Relaxed structures from a DFT study of Bi on Hf's site in HfO2 (Pca21)

They can include metastable forms and reference structures, such as a clean host or a free molecule. Learned potentials proposed many of the starting structures, and made any amorphous part.

A periodic cell (BiHf31O64, charge +1), relaxed in r2SCAN:
96
Lattice="10.4923 0 0 5.2462 -10.0601 0 5.2462 0 -10.1175" pbc="T T T"
Bi 10.68 -8.876 -10.079
Hf 15.914 -8.89 -10.113
Hf 13.311 -6.169 -10.099
Hf 18.492 -6.192 -10.096
Hf 15.908 -3.846 -10.116
Hf 8.079 -1.199 -10.113
O 11.896 -5.222 -8.853
O 14.524 -4.835 -8.855
O 14.548 -9.876 -8.845
O 19.775 -9.891 -8.846
O 17.144 -5.213 -8.844
O 9.267 -4.831 -8.85
O 6.677 -0.189 -8.841
O 11.92 -0.178 -8.846
O 16.449 -7.874 -8.31
O 8.584 -7.211 -8.313
O 13.824 -7.199 -8.301
O 5.952 -2.861 -8.302
O 11.2 -2.855 -8.318
O 8.574 -2.161 -8.298
O 13.822 -2.162 -8.299
O 11.208 -7.882 -8.236
Hf 18.173 -8.871 -7.56
Hf 10.301 -6.169 -7.564
Hf 15.564 -6.196 -7.576
Hf 7.697 -3.851 -7.578
Hf 12.936 -3.852 -7.577
Hf 10.336 -1.178 -7.571
Hf 12.993 -8.884 -7.549
Hf 5.086 -1.207 -7.546
O 9.075 -9.876 -6.33
O 14.332 -9.875 -6.311
O 6.458 -5.218 -6.321
O 11.698 -5.21 -6.32
O 9.076 -4.838 -6.32
O 14.321 -4.841 -6.324
O 6.464 -0.191 -6.322
O 11.695 -0.179 -6.314
O 7.157 -7.886 -5.764
O 12.416 -7.889 -5.771
O 9.78 -7.198 -5.774
O 15.034 -7.204 -5.774
O 7.156 -2.855 -5.78
O 12.405 -2.85 -5.782
O 4.539 -2.174 -5.768
O 9.785 -2.176 -5.771
Hf 10.663 -8.885 -5.063
Hf 13.285 -6.2 -5.052
Hf 5.419 -3.86 -5.055
Hf 8.04 -1.177 -5.05
Hf 13.281 -1.173 -5.053
Hf 15.903 -8.887 -5.037
Hf 8.045 -6.203 -5.05
Hf 10.665 -3.855 -5.045
O 9.283 -9.869 -3.8
O 14.526 -9.88 -3.79
O 6.652 -5.226 -3.797
O 11.912 -5.218 -3.788
O 9.281 -4.844 -3.792
O 14.53 -4.839 -3.799
O 6.654 -0.191 -3.796
O 11.908 -0.196 -3.788
O 11.197 -7.886 -3.254
O 13.835 -7.208 -3.251
O 5.955 -7.898 -3.224
O 8.575 -7.201 -3.245
O 5.955 -2.864 -3.249
O 11.199 -2.865 -3.241
O 3.327 -2.174 -3.246
O 8.572 -2.179 -3.246
Hf 7.724 -8.899 -2.552
Hf 5.09 -6.188 -2.561
Hf 12.93 -8.881 -2.538
Hf 10.324 -6.201 -2.527
Hf 7.696 -3.867 -2.528
Hf 12.948 -3.859 -2.521
Hf 5.076 -1.177 -2.533
Hf 10.305 -1.194 -2.541
O 9.081 -9.884 -1.267
O 14.296 -9.887 -1.273
O 6.464 -5.228 -1.271
O 11.695 -5.217 -1.257
O 3.835 -4.876 -1.268
O 9.085 -4.834 -1.263
O 1.219 -0.204 -1.28
O 6.448 -0.196 -1.263
O 7.202 -7.894 -0.713
O 12.414 -7.885 -0.723
O 9.776 -7.208 -0.723
O 4.55 -7.147 -0.695
O 1.923 -2.863 -0.711
O 7.162 -2.875 -0.72
O 4.545 -2.192 -0.725
O 9.784 -2.165 -0.717
Hf 5.416 -3.878 0.001
Hf 8.016 -1.198 0.001

A periodic cell (BiHf31O64, charge -1), relaxed in r2SCAN:
96
Lattice="10.4923 0 0 5.2462 -10.0601 0 5.2462 0 -10.1175" pbc="T T T"
Bi 10.623 -8.816 -10.081
Hf 15.909 -3.854 -10.107
Hf 13.25 -1.205 -10.099
O 14.526 -9.874 -8.853
O 11.89 -5.238 -8.868
O 14.529 -4.858 -8.857
O 9.257 -4.835 -8.863
O 11.859 -0.211 -8.862
O 19.646 -9.981 -8.758
O 17.139 -5.228 -8.843
O 6.712 -0.272 -8.763
O 8.601 -7.238 -8.351
O 16.451 -7.894 -8.299
O 13.833 -7.223 -8.321
O 5.934 -2.882 -8.285
O 11.193 -2.876 -8.315
O 13.821 -2.251 -8.308
O 8.583 -2.195 -8.301
O 11.25 -7.86 -8.089
Hf 12.957 -8.905 -7.55
Hf 18.174 -8.91 -7.593
Hf 10.289 -6.184 -7.568
Hf 15.561 -6.215 -7.591
Hf 7.684 -3.855 -7.591
Hf 12.928 -3.885 -7.585
Hf 5.064 -1.194 -7.564
Hf 10.308 -1.189 -7.602
O 9.074 -9.864 -6.286
O 14.334 -9.889 -6.317
O 6.448 -5.228 -6.325
O 11.689 -5.23 -6.314
O 14.319 -4.852 -6.334
O 9.063 -4.842 -6.323
O 6.444 -0.202 -6.286
O 11.698 -0.199 -6.345
O 7.166 -7.893 -5.779
O 9.787 -7.191 -5.763
O 15.035 -7.204 -5.782
O 7.159 -2.859 -5.783
O 12.407 -2.867 -5.774
O 4.531 -2.18 -5.769
O 9.786 -2.183 -5.784
O 12.445 -7.926 -5.698
Hf 10.661 -8.885 -5.053
Hf 15.914 -8.893 -5.062
Hf 8.041 -6.217 -5.053
Hf 13.285 -6.212 -5.051
Hf 5.419 -3.859 -5.069
Hf 10.657 -3.854 -5.05
Hf 13.279 -1.176 -5.053
Hf 8.042 -1.181 -5.049
O 9.289 -9.881 -3.785
O 14.533 -9.869 -3.807
O 6.664 -5.209 -3.812
O 11.902 -5.221 -3.794
O 9.28 -4.846 -3.8
O 14.517 -4.827 -3.818
O 6.658 -0.201 -3.78
O 11.897 -0.172 -3.841
O 8.585 -7.209 -3.27
O 13.811 -7.196 -3.255
O 5.937 -2.859 -3.259
O 8.573 -2.196 -3.279
O 5.941 -7.884 -3.246
O 11.177 -7.894 -3.236
O 11.178 -2.857 -3.249
O 3.312 -2.16 -3.241
Hf 5.065 -6.174 -2.56
Hf 7.704 -8.905 -2.542
Hf 12.924 -8.887 -2.536
Hf 10.316 -6.205 -2.532
Hf 7.689 -3.858 -2.539
Hf 12.926 -3.837 -2.53
Hf 5.075 -1.17 -2.517
Hf 10.307 -1.172 -2.515
O 1.335 -0.329 -1.358
O 14.193 -10.008 -1.343
O 9.1 -9.84 -1.261
O 6.457 -5.197 -1.29
O 11.701 -5.217 -1.273
O 9.08 -4.827 -1.277
O 3.823 -4.733 -1.291
O 6.413 -0.176 -1.257
O 7.285 -7.831 -0.806
O 4.495 -6.981 -0.783
O 12.438 -7.898 -0.712
O 9.839 -7.163 -0.711
O 1.922 -2.89 -0.68
O 7.145 -2.863 -0.742
O 4.548 -2.153 -0.707
O 9.79 -2.183 -0.704
Hf 10.654 -8.88 0
Hf 8.061 -6.186 -0.007
Hf 13.267 -6.164 -0.023
Hf 5.4 -3.866 -0.014
Hf 2.796 -1.167 -0.01

A periodic cell (BiHf31O64, atomic moments summing to 0.9 μB), relaxed in r2SCAN:
96
Lattice="10.4923 0 0 5.2462 -10.0601 0 5.2462 0 -10.1175" pbc="T T T"
Hf 15.911 -8.882 -10.115
Bi 10.657 -8.836 -10.077
Hf 13.312 -6.17 -10.112
Hf 18.501 -6.174 -10.116
Hf 15.911 -3.843 -10.112
Hf 13.257 -1.2 -10.111
O 11.894 -5.228 -8.859
O 9.261 -4.826 -8.856
O 14.528 -4.838 -8.853
O 11.891 -0.193 -8.853
O 14.541 -9.87 -8.85
O 19.703 -9.939 -8.796
O 17.141 -5.216 -8.842
O 6.702 -0.23 -8.794
O 16.451 -7.881 -8.304
O 8.593 -7.219 -8.331
O 13.829 -7.203 -8.309
O 5.944 -2.867 -8.294
O 11.196 -2.863 -8.316
O 8.578 -2.172 -8.299
O 13.821 -2.2 -8.299
O 11.233 -7.866 -8.139
Hf 18.175 -8.886 -7.578
Hf 10.294 -6.171 -7.566
Hf 15.564 -6.201 -7.583
Hf 12.931 -3.863 -7.581
Hf 7.691 -3.848 -7.585
Hf 5.079 -1.196 -7.554
Hf 10.323 -1.18 -7.589
Hf 12.98 -8.889 -7.549
O 9.077 -9.865 -6.307
O 14.337 -9.879 -6.313
O 6.455 -5.22 -6.322
O 11.696 -5.218 -6.315
O 9.072 -4.834 -6.321
O 14.322 -4.84 -6.328
O 6.458 -0.195 -6.301
O 11.699 -0.186 -6.329
O 7.167 -7.886 -5.771
O 9.789 -7.188 -5.764
O 15.038 -7.198 -5.777
O 7.16 -2.853 -5.781
O 12.408 -2.856 -5.777
O 4.539 -2.173 -5.766
O 9.788 -2.176 -5.779
O 12.439 -7.906 -5.728
Hf 10.667 -8.881 -5.059
Hf 15.912 -8.885 -5.051
Hf 8.046 -6.206 -5.052
Hf 5.422 -3.856 -5.062
Hf 13.284 -1.171 -5.055
Hf 13.29 -6.201 -5.048
Hf 10.663 -3.849 -5.047
Hf 8.044 -1.176 -5.05
O 9.288 -9.871 -3.794
O 14.531 -9.868 -3.8
O 6.661 -5.214 -3.804
O 11.908 -5.216 -3.79
O 9.282 -4.84 -3.796
O 14.526 -4.827 -3.808
O 6.658 -0.193 -3.787
O 11.904 -0.182 -3.817
O 8.579 -7.199 -3.256
O 5.947 -2.86 -3.254
O 8.574 -2.183 -3.264
O 5.949 -7.887 -3.233
O 11.184 -7.887 -3.244
O 13.824 -7.196 -3.25
O 11.19 -2.858 -3.244
O 3.319 -2.162 -3.244
Hf 5.08 -6.176 -2.564
Hf 7.715 -8.899 -2.548
Hf 12.928 -8.881 -2.539
Hf 10.32 -6.2 -2.53
Hf 7.694 -3.857 -2.534
Hf 12.938 -3.843 -2.524
Hf 5.078 -1.17 -2.526
Hf 10.307 -1.176 -2.526
O 14.234 -9.956 -1.317
O 9.097 -9.858 -1.266
O 6.464 -5.208 -1.282
O 11.699 -5.214 -1.263
O 3.831 -4.801 -1.278
O 9.085 -4.825 -1.27
O 1.289 -0.271 -1.321
O 6.43 -0.184 -1.259
O 7.264 -7.855 -0.762
O 12.43 -7.889 -0.715
O 9.813 -7.18 -0.714
O 4.523 -7.033 -0.739
O 1.928 -2.875 -0.695
O 7.156 -2.869 -0.73
O 4.55 -2.17 -0.718
O 9.791 -2.17 -0.711
Hf 5.41 -3.868 -0.007
Hf 2.817 -1.176 -0.004

A periodic cell (BiHf63O128, charge +1), relaxed in r2SCAN:
192
Lattice="0 10.0601 10.1175 0 10.0601 -10.1175 -10.4923 10.0601 0" pbc="T T T"
O -1.21 10.223 -8.842
O -3.84 14.908 -8.84
O -6.454 15.281 -8.849
O -9.058 19.931 -8.837
O -1.909 12.91 -8.309
O -7.163 17.95 -8.301
Hf -2.814 11.25 -7.56
Hf -5.426 13.92 -7.573
Hf -8.038 16.255 -7.58
Hf -0.16 8.846 -7.539
O -1.42 10.241 -6.326
O -4.041 14.905 -6.316
O -6.662 15.279 -6.319
O -9.273 19.93 -6.316
O -0.706 7.884 -5.764
O -3.336 12.239 -5.77
O -5.953 12.915 -5.772
O -0.713 12.919 -5.768
O -8.579 17.268 -5.78
O -3.333 17.267 -5.771
O -5.953 17.944 -5.773
O -8.566 22.294 -5.767
Hf -7.692 13.914 -5.057
Hf -10.313 16.26 -5.054
Hf -2.458 8.89 -5.044
Hf -5.077 11.234 -5.048
Hf -2.452 13.918 -5.039
Hf -5.076 16.265 -5.045
Hf -7.693 18.94 -5.039
Hf -10.32 21.296 -5.049
O -1.205 5.224 -3.798
O -3.833 9.873 -3.788
O -6.455 10.246 -3.792
O -1.207 10.247 -3.795
O -9.08 14.898 -3.796
O -3.835 14.899 -3.788
O -6.457 15.274 -3.788
O -1.208 15.275 -3.789
O -9.077 19.932 -3.791
O -3.83 19.933 -3.791
O -6.451 20.308 -3.787
O -9.074 24.962 -3.79
O -1.918 7.886 -3.243
O -4.544 12.23 -3.241
O -7.162 12.916 -3.248
O -1.921 12.915 -3.24
O -9.784 17.261 -3.245
O -4.542 17.262 -3.24
O -7.163 17.946 -3.241
O -1.921 17.941 -3.246
O -9.786 22.293 -3.247
O -7.16 22.974 -3.241
Hf -0.152 3.876 -2.562
Hf -8.019 11.222 -2.556
Hf -2.793 6.206 -2.517
Hf -5.41 8.883 -2.526
Hf -0.172 8.886 -2.521
Hf -2.795 11.233 -2.516
Hf -5.416 13.915 -2.521
Hf -0.172 13.911 -2.518
Hf -8.042 16.268 -2.519
Hf -2.8 16.252 -2.525
Hf -5.42 18.946 -2.519
Hf -8.043 21.292 -2.518
O -1.413 5.184 -1.264
O -4.04 9.868 -1.26
O -6.66 10.236 -1.266
O -1.416 10.243 -1.263
O -9.275 14.903 -1.267
O -4.041 14.898 -1.258
O -6.653 15.286 -1.26
O -1.418 15.277 -1.262
O -9.286 19.929 -1.26
O -4.043 19.932 -1.26
O -6.662 20.307 -1.259
O -9.285 24.965 -1.263
O -0.698 2.916 -0.698
O -3.323 7.195 -0.708
O -5.942 7.881 -0.716
O -0.709 7.875 -0.72
O -8.534 12.231 -0.716
O -3.334 12.235 -0.712
O -5.966 12.911 -0.716
O -0.707 12.914 -0.713
O -8.573 17.26 -0.71
O -3.332 17.252 -0.72
O -5.95 17.947 -0.711
O -0.709 17.946 -0.717
O -8.575 22.294 -0.716
O -3.318 22.294 -0.714
O -5.947 22.977 -0.711
O -8.574 27.326 -0.717
Hf -2.489 3.869 0.026
Hf -5.072 6.199 0.009
Hf -7.66 8.859 0.01
Hf -2.447 8.885 0.011
Hf -5.067 11.234 0.01
Bi -10.304 11.25 0.043
Hf -2.447 13.915 0.011
Hf -7.676 13.954 0.022
Hf -10.319 16.263 0.007
Hf -5.073 16.265 0.009
Hf -7.695 18.947 0.01
Hf -2.474 18.92 0.004
Hf -10.317 21.293 0.01
Hf -5.074 21.293 0.009
Hf -7.698 23.971 0.01
Hf -10.322 26.319 0.003
O -1.223 5.23 1.272
O -3.826 9.874 1.269
O -6.441 10.244 1.276
O -1.203 10.247 1.267
O -9.084 14.901 1.27
O -3.832 14.904 1.269
O -6.454 15.275 1.268
O -1.209 15.285 1.268
O -9.072 19.932 1.269
O -3.82 19.942 1.273
O -6.445 20.306 1.27
O -9.075 24.964 1.265
O -4.543 7.204 1.813
O -1.919 7.893 1.822
O -4.54 12.236 1.816
O -7.159 12.92 1.82
O -1.918 12.92 1.818
O -9.789 17.26 1.816
O -4.534 17.27 1.807
O -7.161 17.945 1.818
O -1.917 17.958 1.821
O -9.785 22.293 1.818
O -4.539 22.304 1.813
O -7.164 22.977 1.819
O -9.783 27.317 1.817
O -9.774 12.245 1.888
Hf -2.801 6.219 2.546
Hf -5.404 8.883 2.544
Hf -0.17 8.888 2.539
Hf -2.791 11.235 2.536
Hf -5.41 13.917 2.545
Hf -0.172 13.915 2.533
Hf -8.045 16.271 2.544
Hf -2.799 16.262 2.54
Hf -5.419 18.945 2.542
Hf -8.044 21.293 2.54
Hf -0.194 3.894 2.558
Hf -7.991 11.238 2.576
O -1.42 5.22 3.802
O -4.035 9.875 3.799
O -6.647 10.241 3.81
O -1.414 10.251 3.797
O -9.287 14.906 3.802
O -4.037 14.906 3.801
O -6.661 15.276 3.798
O -1.413 15.279 3.796
O -9.286 19.932 3.801
O -4.046 19.938 3.801
O -6.663 20.306 3.799
O -9.281 24.961 3.794
O -0.706 7.887 4.35
O -3.327 12.235 4.347
O -5.953 12.91 4.34
O -0.7 12.922 4.349
O -8.576 17.261 4.345
O -3.328 17.268 4.342
O -5.949 17.944 4.347
O -8.573 22.289 4.354
Hf -2.451 8.889 5.062
Hf -5.068 11.234 5.074
Hf -7.691 13.921 5.075
Hf -2.449 13.916 5.065
Hf -10.32 16.265 5.072
Hf -5.07 16.265 5.071
Hf -7.694 18.938 5.061
Hf -10.322 21.294 5.065
O -1.208 10.243 6.325
O -3.824 14.902 6.332
O -6.448 15.277 6.327
O -9.074 19.921 6.328
O -4.538 12.238 6.875
O -1.903 12.916 6.872
O -9.785 17.256 6.875
O -4.535 17.26 6.877
O -7.16 17.945 6.875
O -9.782 22.285 6.889
Hf -0.19 8.861 7.576
Hf -2.805 11.243 7.586
Hf -5.422 13.917 7.599
Hf -8.036 16.258 7.595
O -1.443 10.229 8.847
O -9.276 19.917 8.839
O -4.042 14.901 8.862
O -6.662 15.276 8.859

A periodic cell (BiHf63O128, charge -1), relaxed in r2SCAN:
192
Lattice="0 10.0601 10.1175 0 10.0601 -10.1175 -10.4923 10.0601 0" pbc="T T T"
O -6.451 15.273 -8.854
O -1.336 10.143 -8.751
O -3.844 14.916 -8.839
O -9.019 19.862 -8.757
O -1.886 12.89 -8.342
O -7.136 17.919 -8.298
Hf -0.172 8.868 -7.557
Hf -2.801 11.217 -7.584
Hf -5.415 13.916 -7.586
Hf -8.039 16.262 -7.585
O -1.412 10.262 -6.279
O -4.041 14.905 -6.318
O -6.658 15.276 -6.324
O -9.288 19.926 -6.278
O -0.71 7.885 -5.757
O -3.324 12.237 -5.77
O -5.944 12.915 -5.785
O -8.571 17.264 -5.773
O -3.334 17.268 -5.776
O -5.954 17.947 -5.764
O -0.704 12.94 -5.739
O -8.535 22.265 -5.684
Hf -5.067 11.238 -5.055
Hf -7.687 13.914 -5.056
Hf -10.311 16.262 -5.062
Hf -2.449 8.892 -5.043
Hf -2.452 13.914 -5.041
Hf -5.074 16.269 -5.049
Hf -7.706 18.948 -5.039
Hf -10.318 21.302 -5.042
O -1.218 5.235 -3.814
O -3.827 9.881 -3.792
O -6.446 10.242 -3.798
O -1.201 10.254 -3.773
O -9.066 14.916 -3.808
O -3.83 14.906 -3.792
O -6.45 15.283 -3.793
O -1.203 15.273 -3.789
O -9.078 19.933 -3.77
O -3.832 19.926 -3.792
O -6.455 20.314 -3.786
O -9.073 24.97 -3.782
O -7.133 12.909 -3.278
O -1.904 17.917 -3.279
O -1.921 7.906 -3.232
O -4.531 12.235 -3.247
O -1.922 12.924 -3.231
O -9.792 17.268 -3.25
O -4.544 17.266 -3.24
O -7.171 17.954 -3.238
O -9.795 22.294 -3.219
O -7.167 22.992 -3.222
Hf -0.178 3.889 -2.556
Hf -2.808 6.227 -2.535
Hf -5.413 8.898 -2.52
Hf -0.165 8.894 -2.513
Hf -8.027 11.221 -2.538
Hf -2.786 11.234 -2.517
Hf -5.411 13.915 -2.522
Hf -0.171 13.92 -2.515
Hf -8.047 16.268 -2.524
Hf -2.792 16.261 -2.529
Hf -5.427 18.948 -2.516
Hf -8.046 21.3 -2.518
O -1.429 5.338 -1.28
O -4.024 9.875 -1.264
O -6.609 10.28 -1.261
O -1.411 10.258 -1.257
O -9.283 14.941 -1.284
O -4.028 14.902 -1.267
O -6.652 15.293 -1.269
O -1.415 15.279 -1.265
O -9.289 19.944 -1.256
O -4.097 19.948 -1.257
O -1.543 20.173 -1.339
O -6.684 20.308 -1.258
O -9.285 24.955 -1.259
O -0.758 3.08 -0.783
O -8.457 12.302 -0.805
O -3.345 7.224 -0.717
O -5.955 7.892 -0.728
O -0.696 7.92 -0.693
O -3.312 12.226 -0.71
O -0.701 12.922 -0.709
O -5.895 12.956 -0.699
O -8.583 17.277 -0.72
O -3.339 17.252 -0.728
O -5.957 17.946 -0.707
O -0.694 17.935 -0.699
O -8.572 22.295 -0.704
O -3.319 22.295 -0.716
O -5.948 22.983 -0.716
O -8.548 27.275 -0.665
Hf -2.467 3.902 -0.015
Hf -5.081 6.218 0.01
Hf -7.692 8.895 0
Hf -2.448 8.895 0.008
Hf -5.069 11.242 0.007
Bi -10.36 11.306 0.04
Hf -7.673 13.941 0.002
Hf -2.446 13.915 0.006
Hf -10.332 16.268 -0.005
Hf -5.074 16.26 0.003
Hf -7.706 18.949 0.006
Hf -2.479 18.919 0.027
Hf -10.323 21.297 0.008
Hf -5.084 21.298 0.01
Hf -7.695 23.979 0.007
Hf -10.316 26.321 0.021
O -1.231 5.238 1.266
O -3.827 9.876 1.266
O -6.437 10.241 1.27
O -1.206 10.254 1.268
O -9.088 14.898 1.26
O -3.836 14.894 1.262
O -6.454 15.29 1.274
O -1.204 15.251 1.262
O -9.082 19.932 1.262
O -3.88 19.916 1.266
O -6.47 20.313 1.268
O -9.071 24.948 1.271
O -4.535 7.21 1.811
O -1.924 7.896 1.819
O -4.535 12.231 1.827
O -7.149 12.909 1.803
O -1.918 12.911 1.817
O -9.791 17.259 1.816
O -4.544 17.26 1.811
O -7.172 17.95 1.818
O -1.907 17.872 1.814
O -9.786 22.289 1.816
O -4.531 22.296 1.814
O -7.159 22.975 1.812
O -9.794 27.296 1.842
O -9.734 12.267 2.033
Hf -2.8 6.214 2.538
Hf -5.42 8.883 2.537
Hf -0.173 8.887 2.528
Hf -2.795 11.23 2.536
Hf -5.425 13.909 2.534
Hf -0.169 13.911 2.536
Hf -2.802 16.242 2.541
Hf -8.05 16.264 2.536
Hf -5.428 18.945 2.531
Hf -8.044 21.293 2.533
Hf -0.195 3.887 2.565
Hf -8.023 11.226 2.578
O -1.426 5.225 3.804
O -4.037 9.87 3.796
O -6.65 10.235 3.813
O -1.414 10.243 3.791
O -9.285 14.909 3.808
O -4.048 14.894 3.801
O -6.668 15.275 3.797
O -1.415 15.272 3.789
O -9.287 19.936 3.777
O -4.039 19.93 3.796
O -6.662 20.309 3.795
O -9.285 24.959 3.793
O -0.702 7.885 4.334
O -3.329 12.227 4.346
O -5.952 12.913 4.343
O -0.707 12.92 4.342
O -8.577 17.266 4.346
O -5.953 17.944 4.339
O -8.572 22.298 4.336
O -3.326 17.26 4.351
Hf -2.442 8.885 5.067
Hf -5.073 11.23 5.066
Hf -7.695 13.919 5.083
Hf -2.455 13.912 5.064
Hf -10.32 16.274 5.08
Hf -5.077 16.266 5.062
Hf -7.698 18.948 5.062
Hf -10.319 21.293 5.063
O -1.201 10.248 6.312
O -3.836 14.905 6.326
O -6.451 15.283 6.328
O -9.081 19.953 6.278
O -4.556 12.236 6.868
O -1.925 12.916 6.852
O -9.783 17.26 6.884
O -4.55 17.277 6.862
O -7.167 17.953 6.874
O -9.786 22.302 6.876
Hf -0.173 8.887 7.61
Hf -2.813 11.23 7.587
Hf -5.42 13.922 7.595
Hf -8.039 16.275 7.614
O -9.141 19.793 8.77
O -4.042 14.916 8.857
O -6.655 15.278 8.855

A periodic cell (BiHf63O128, atomic moments summing to 0.9 μB), relaxed in r2SCAN:
192
Lattice="0 10.0601 10.1175 0 10.0601 -10.1175 -10.4923 10.0601 0" pbc="T T T"
O -6.453 15.275 -8.851
O -1.275 10.182 -8.798
O -3.84 14.912 -8.841
O -9.04 19.897 -8.796
O -1.896 12.899 -8.326
O -7.151 17.935 -8.301
Hf -2.806 11.233 -7.576
Hf -5.418 13.917 -7.58
Hf -8.037 16.258 -7.582
Hf -0.163 8.858 -7.55
O -1.415 10.25 -6.306
O -4.041 14.905 -6.317
O -6.66 15.275 -6.322
O -9.28 19.928 -6.296
O -0.706 7.884 -5.762
O -3.329 12.235 -5.773
O -5.949 12.916 -5.779
O -0.708 12.93 -5.754
O -8.575 17.263 -5.776
O -3.333 17.268 -5.774
O -5.954 17.945 -5.769
O -8.548 22.279 -5.725
Hf -5.072 11.237 -5.053
Hf -7.691 13.914 -5.055
Hf -10.313 16.261 -5.059
Hf -2.451 8.89 -5.045
Hf -2.453 13.915 -5.043
Hf -5.076 16.267 -5.048
Hf -7.7 18.943 -5.04
Hf -10.318 21.299 -5.046
O -1.21 5.229 -3.806
O -3.829 9.877 -3.792
O -6.449 10.245 -3.795
O -1.203 10.25 -3.785
O -9.074 14.907 -3.801
O -3.833 14.902 -3.792
O -6.454 15.278 -3.791
O -1.206 15.273 -3.79
O -9.076 19.934 -3.78
O -3.832 19.929 -3.793
O -6.453 20.309 -3.787
O -9.074 24.966 -3.787
O -7.149 12.914 -3.26
O -1.913 17.928 -3.264
O -1.919 7.895 -3.238
O -4.536 12.233 -3.245
O -1.921 12.92 -3.237
O -9.788 17.263 -3.248
O -4.542 17.262 -3.241
O -7.168 17.949 -3.24
O -9.79 22.293 -3.235
O -7.163 22.984 -3.233
Hf -0.164 3.884 -2.562
Hf -2.8 6.215 -2.526
Hf -5.411 8.891 -2.523
Hf -0.168 8.889 -2.518
Hf -8.022 11.221 -2.547
Hf -2.79 11.233 -2.518
Hf -5.413 13.915 -2.524
Hf -0.171 13.915 -2.517
Hf -8.044 16.267 -2.521
Hf -2.795 16.255 -2.529
Hf -5.424 18.946 -2.519
Hf -8.043 21.296 -2.518
O -1.42 5.256 -1.272
O -4.03 9.872 -1.263
O -1.413 10.249 -1.261
O -6.634 10.257 -1.266
O -9.279 14.922 -1.276
O -4.035 14.898 -1.265
O -6.652 15.289 -1.265
O -1.416 15.275 -1.264
O -9.287 19.936 -1.258
O -4.073 19.938 -1.259
O -1.5 20.221 -1.314
O -6.672 20.307 -1.259
O -9.285 24.959 -1.261
O -8.488 12.266 -0.758
O -0.72 3.015 -0.736
O -3.333 7.208 -0.714
O -5.948 7.886 -0.721
O -0.703 7.894 -0.708
O -3.323 12.23 -0.713
O -5.93 12.935 -0.709
O -0.704 12.917 -0.711
O -3.335 17.25 -0.725
O -8.578 17.267 -0.714
O -5.954 17.946 -0.71
O -0.701 17.938 -0.707
O -8.574 22.294 -0.71
O -3.313 22.292 -0.713
O -5.947 22.979 -0.714
O -8.56 27.299 -0.691
Hf -2.48 3.885 0.008
Hf -5.077 6.207 0.01
Hf -7.678 8.88 0.003
Hf -2.448 8.889 0.008
Hf -5.069 11.237 0.007
Bi -10.328 11.28 0.041
Hf -7.675 13.95 0.011
Hf -2.449 13.915 0.008
Hf -10.324 16.265 0.004
Hf -5.073 16.262 0.004
Hf -7.701 18.947 0.009
Hf -2.479 18.919 0.01
Hf -10.32 21.295 0.009
Hf -5.079 21.295 0.009
Hf -7.695 23.975 0.008
Hf -10.319 26.319 0.012
O -1.227 5.235 1.269
O -3.826 9.874 1.266
O -6.439 10.244 1.273
O -1.204 10.249 1.267
O -9.085 14.899 1.265
O -3.834 14.9 1.265
O -6.454 15.283 1.269
O -1.206 15.268 1.265
O -9.077 19.933 1.267
O -3.849 19.928 1.268
O -6.458 20.309 1.268
O -9.073 24.956 1.267
O -4.539 7.207 1.813
O -1.921 7.894 1.819
O -4.537 12.233 1.819
O -7.154 12.915 1.811
O -1.916 12.915 1.816
O -9.789 17.26 1.816
O -4.538 17.264 1.808
O -7.167 17.948 1.818
O -1.912 17.92 1.822
O -9.786 22.292 1.817
O -4.534 22.3 1.812
O -7.161 22.976 1.816
O -9.789 27.306 1.83
O -9.753 12.253 1.965
Hf -2.8 6.214 2.541
Hf -5.413 8.884 2.541
Hf -0.171 8.887 2.532
Hf -2.793 11.232 2.536
Hf -5.417 13.913 2.537
Hf -0.17 13.914 2.536
Hf -8.046 16.267 2.539
Hf -2.799 16.254 2.54
Hf -5.421 18.945 2.534
Hf -8.042 21.293 2.537
Hf -0.194 3.89 2.561
Hf -8.006 11.234 2.575
O -1.421 5.222 3.803
O -4.035 9.873 3.796
O -6.65 10.239 3.811
O -1.413 10.246 3.791
O -9.286 14.908 3.804
O -4.041 14.9 3.799
O -6.663 15.276 3.796
O -1.415 15.274 3.792
O -9.287 19.935 3.788
O -4.041 19.935 3.797
O -6.662 20.307 3.795
O -9.282 24.959 3.793
O -0.704 7.886 4.34
O -3.327 12.23 4.346
O -5.951 12.912 4.342
O -0.704 12.919 4.346
O -8.576 17.265 4.344
O -3.327 17.264 4.347
O -5.951 17.945 4.342
O -8.573 22.293 4.346
Hf -2.447 8.887 5.062
Hf -5.072 11.231 5.068
Hf -7.692 13.92 5.078
Hf -2.452 13.914 5.065
Hf -10.32 16.269 5.076
Hf -5.073 16.265 5.065
Hf -7.696 18.945 5.061
Hf -10.321 21.294 5.064
O -1.205 10.246 6.314
O -3.83 14.903 6.327
O -6.449 15.28 6.328
O -9.077 19.94 6.301
O -4.548 12.234 6.871
O -1.913 12.917 6.866
O -9.783 17.258 6.878
O -4.541 17.269 6.869
O -7.164 17.95 6.875
O -9.786 22.293 6.886
Hf -0.18 8.877 7.592
Hf -2.808 11.234 7.584
Hf -5.419 13.917 7.597
Hf -8.038 16.267 7.605
O -9.204 19.854 8.807
O -4.041 14.908 8.859
O -6.658 15.276 8.856
